Relaxed structures: SrSe2

In SrSe2, one Se atom in 16 was replaced by P, Br or Bi. All runs used one cell of 24 atoms, in which the atoms and the lattice relaxed.

P substituting for Se in SrSe2 (C2/c), 1 in 16, spin-polarized, relaxed in r2SCAN:
24
Lattice="-0.0101 -9.4303 -0.0234 9.6024 0.0106 -0.189 -4.4628 4.7292 7.9567" pbc="T T T"
Se 6.223 -8.952 0.088
Se 6.162 -4.081 0.085
Se 1.378 -1.648 0.105
Se 1.346 -6.577 0.218
Sr 3.534 -3.025 1.821
Sr 3.981 -7.633 1.875
Sr -1.064 -5.303 1.941
Sr -0.932 -0.586 1.924
Se 5.428 -1.318 3.56
Se 6.371 -6.547 3.658
Se 1.984 0.263 3.68
Se 1.187 -4.018 3.758
Se 3.743 -5.287 3.911
Se -1.099 -2.853 3.995
Se -0.998 1.696 4.045
P 3.731 -0.573 4.823
Sr 6.136 -4.049 5.586
Sr 1.447 2.941 5.732
Sr 1.159 -1.897 5.972
Sr -3.233 0.713 6.05
Se 3.742 -2.938 7.486
Se 3.772 1.809 7.53
Se -0.987 4.208 7.574
Se -1.059 -0.64 7.703

P substituting for Se in SrSe2 (C2/c), 1 in 16, spin-polarized, relaxed in PBEsol:
24
Lattice="0.0285 -9.2913 -0.0553 9.396 -0.0294 -0.1773 -4.3785 4.7048 7.8718" pbc="T T T"
Se 6.11 -8.878 0.077
Se 6.021 -4.074 0.074
Se 1.332 -1.648 0.102
Se 1.296 -6.54 0.234
Sr 3.923 -7.556 1.849
Sr 3.499 -2.963 1.782
Sr -1.021 -5.201 1.893
Sr -0.887 -0.549 1.894
Se 5.363 -1.308 3.527
Se 6.231 -6.445 3.6
Se 1.214 -3.961 3.684
Se 1.872 0.286 3.658
Se 3.684 -5.209 3.854
Se -1.091 -2.79 3.914
Se -0.961 1.69 3.995
P 3.647 -0.552 4.795
Sr 6.028 -3.986 5.517
Sr 1.401 2.892 5.684
Sr 1.112 -1.874 5.884
Sr -3.139 0.714 5.977
Se 3.706 -2.835 7.347
Se 3.74 1.809 7.404
Se -0.927 4.214 7.47
Se -0.997 -0.597 7.632

P substituting for Se in SrSe2 (C2/c), 1 in 16, spin-polarized, relaxed in HSE06:
24
Lattice="-0.023 -9.4458 -0.0158 9.5844 0.0238 -0.1846 -4.4439 4.7244 7.9765" pbc="T T T"
Se 6.197 -8.952 0.087
Se 6.155 -4.082 0.063
Se 1.383 -1.654 0.108
Se 1.346 -6.579 0.199
Sr 3.524 -3.042 1.838
Sr 3.962 -7.623 1.886
Sr -1.072 -5.319 1.94
Sr -0.941 -0.592 1.921
Se 5.397 -1.325 3.602
Se 6.378 -6.567 3.682
Se 2.009 0.267 3.71
Se 1.139 -4.01 3.778
Se 3.734 -5.292 3.913
Se -1.099 -2.861 4.004
Se -0.984 1.693 4.043
P 3.725 -0.568 4.869
Sr 6.111 -4.07 5.609
Sr 1.465 2.956 5.739
Sr 1.159 -1.907 5.997
Sr -3.213 0.713 6.066
Se 3.729 -2.953 7.533
Se 3.766 1.812 7.567
Se -0.987 4.205 7.614
Se -1.057 -0.646 7.729

Br substituting for Se in SrSe2 (C2/c), 1 in 16, relaxed in r2SCAN:
24
Lattice="0.1204 -9.4932 -0.0091 9.7032 -0.1233 -0.1573 -4.5479 4.807 7.7699" pbc="T T T"
Se 6.33 -4.242 0.088
Se 6.324 -8.953 0.174
Se 1.437 -6.548 0.179
Se 1.439 -1.857 0.277
Sr 3.758 -7.743 1.879
Sr -0.99 -5.324 1.928
Sr 3.965 -3.039 1.86
Sr -1.055 -0.579 1.877
Se 6.177 -6.606 3.478
Se 1.593 -4.154 3.554
Se 6.571 -1.979 3.603
Se 1.084 0.697 3.696
Se 3.886 -5.381 4.015
Br 3.832 -0.648 3.965
Se -1.002 -3.051 4.096
Se -1.044 1.887 4.087
Sr 6.328 0.51 5.628
Sr 6.334 -4.307 5.697
Sr 1.381 -1.782 5.714
Sr 1.374 3.031 5.775
Se 3.838 -2.995 7.343
Se 3.835 1.754 7.324
Se -1.021 -0.58 7.476
Se -1.068 4.176 7.529

Br substituting for Se in SrSe2 (C2/c), 1 in 16, relaxed in PBEsol:
24
Lattice="0.1571 -9.3601 -0.03 9.5055 -0.1619 -0.1496 -4.4699 4.7754 7.6867" pbc="T T T"
Se 6.19 -4.227 0.094
Se 6.194 -8.872 0.184
Se 1.394 -6.483 0.179
Se 1.382 -1.863 0.3
Sr 3.713 -7.633 1.828
Sr 3.902 -2.999 1.825
Sr -0.948 -5.228 1.882
Sr -1.031 -0.549 1.867
Se 6.11 -6.545 3.417
Se 1.553 -4.078 3.499
Se 6.4 -1.955 3.567
Se 1.11 0.672 3.658
Se 3.83 -5.316 3.948
Br 3.759 -0.644 3.916
Se -0.954 -3.003 4.042
Se -1.041 1.879 4.041
Sr 6.221 -4.276 5.628
Sr 6.201 0.481 5.583
Sr 1.365 -1.764 5.66
Sr 1.337 2.986 5.716
Se 3.814 -2.94 7.23
Se 3.793 1.765 7.227
Se -0.957 -0.525 7.368
Se -1.029 4.159 7.424

Br substituting for Se in SrSe2 (C2/c), 1 in 16, relaxed in HSE06:
24
Lattice="0.0979 -9.4975 -0.0018 9.6666 -0.1008 -0.1506 -4.5139 4.7928 7.7978" pbc="T T T"
Se 6.298 -4.234 0.091
Se 6.292 -8.942 0.169
Se 1.427 -6.544 0.172
Se 1.431 -1.852 0.261
Sr 3.729 -7.734 1.892
Sr -0.997 -5.331 1.94
Sr 3.936 -3.038 1.874
Sr -1.051 -0.582 1.891
Se 6.132 -6.596 3.518
Se 1.584 -4.164 3.589
Se 6.543 -1.966 3.637
Se 1.089 0.694 3.724
Se 3.87 -5.378 4.04
Br 3.819 -0.64 3.959
Se -0.997 -3.053 4.101
Se -1.031 1.881 4.09
Sr 6.316 -4.291 5.728
Sr 1.377 -1.786 5.742
Sr 6.312 0.524 5.657
Sr 1.375 3.028 5.799
Se 3.817 -2.991 7.395
Se 3.813 1.752 7.376
Se -1.018 -0.588 7.52
Se -1.058 4.167 7.579

Bi substituting for Se in SrSe2 (C2/c), 1 in 16, relaxed in r2SCAN:
24
Lattice="-0.5669 -9.388 -0.0148 9.8276 0.5928 -0.3304 -4.3957 4.4378 7.9896" pbc="T T T"
Se 1.089 -6.282 0.023
Se 3.238 -5.083 -0.015
Se 0.933 -1.451 0.159
Sr 8.193 0.043 1.573
Sr 3.475 -7.533 1.898
Sr -1.405 -5.365 1.895
Sr 3.285 -2.58 2.011
Se 6.065 -6.096 3.338
Se 0.897 -4.008 3.549
Se 5.731 -0.986 3.53
Se 2.13 0.067 3.692
Se 3.538 -5.117 3.931
Se -1.532 -2.918 3.926
Se -0.768 1.557 3.954
Sr 6.111 -3.653 5.513
Sr 1.629 2.962 5.576
Sr 0.645 -1.812 5.791
Bi 3.816 -0.265 5.875
Sr -2.951 0.734 6.023
Se 3.578 -2.674 7.069
Se 4.324 2.246 7.537
Se 1.746 0.619 7.591
Se -0.658 3.943 7.625
Se 0.876 -4.197 7.661

Bi substituting for Se in SrSe2 (C2/c), 1 in 16, relaxed in PBEsol:
24
Lattice="-0.5473 -9.2995 0.0039 9.57 0.5829 -0.3209 -4.2773 4.3822 7.8867" pbc="T T T"
Se 0.997 -6.233 -0.008
Se 3.197 -5.032 0.007
Se 0.919 -1.451 0.136
Sr 8.015 0.03 1.572
Sr 3.405 -7.466 1.888
Sr -1.383 -5.346 1.903
Sr 3.222 -2.558 1.958
Se 5.94 -6.083 3.314
Se 0.895 -3.979 3.51
Se 5.514 -0.933 3.493
Se 2.024 0.119 3.636
Se 3.468 -5.054 3.887
Se -1.53 -2.887 3.871
Se -0.625 1.474 3.913
Sr 5.944 -3.658 5.447
Sr 1.614 2.937 5.533
Sr 0.621 -1.791 5.696
Bi 3.752 -0.3 5.826
Sr -2.821 0.731 5.951
Se 3.486 -2.71 7.077
Se 4.13 2.156 7.453
Se -0.671 3.91 7.524
Se 0.924 -4.124 7.563
Se 1.63 0.617 7.573

Bi substituting for Se in SrSe2 (C2/c), 1 in 16, relaxed in HSE06:
24
Lattice="-0.5469 -9.4145 -0.0077 9.8026 0.5754 -0.3766 -4.4291 4.4556 8.0459" pbc="T T T"
Se 1.115 -6.284 0.01
Se 3.247 -5.101 -0.037
Se 0.937 -1.436 0.163
Sr 8.183 0.006 1.541
Sr 3.455 -7.545 1.896
Sr -1.379 -5.351 1.903
Sr 3.248 -2.589 2.032
Se 6.12 -6.13 3.363
Se 5.756 -1.042 3.527
Se 0.927 -4.045 3.607
Se 2.122 0.023 3.703
Se 3.405 -5.14 3.899
Se -1.613 -2.907 3.946
Se -0.832 1.585 3.954
Sr 6.064 -3.69 5.518
Sr 1.592 2.974 5.623
Sr 0.611 -1.851 5.815
Bi 3.774 -0.275 5.874
Sr -2.983 0.751 6.085
Se 3.535 -2.674 7.03
Se 1.743 0.585 7.558
Se 4.305 2.259 7.555
Se 0.837 -4.214 7.726
Se -0.682 3.943 7.693
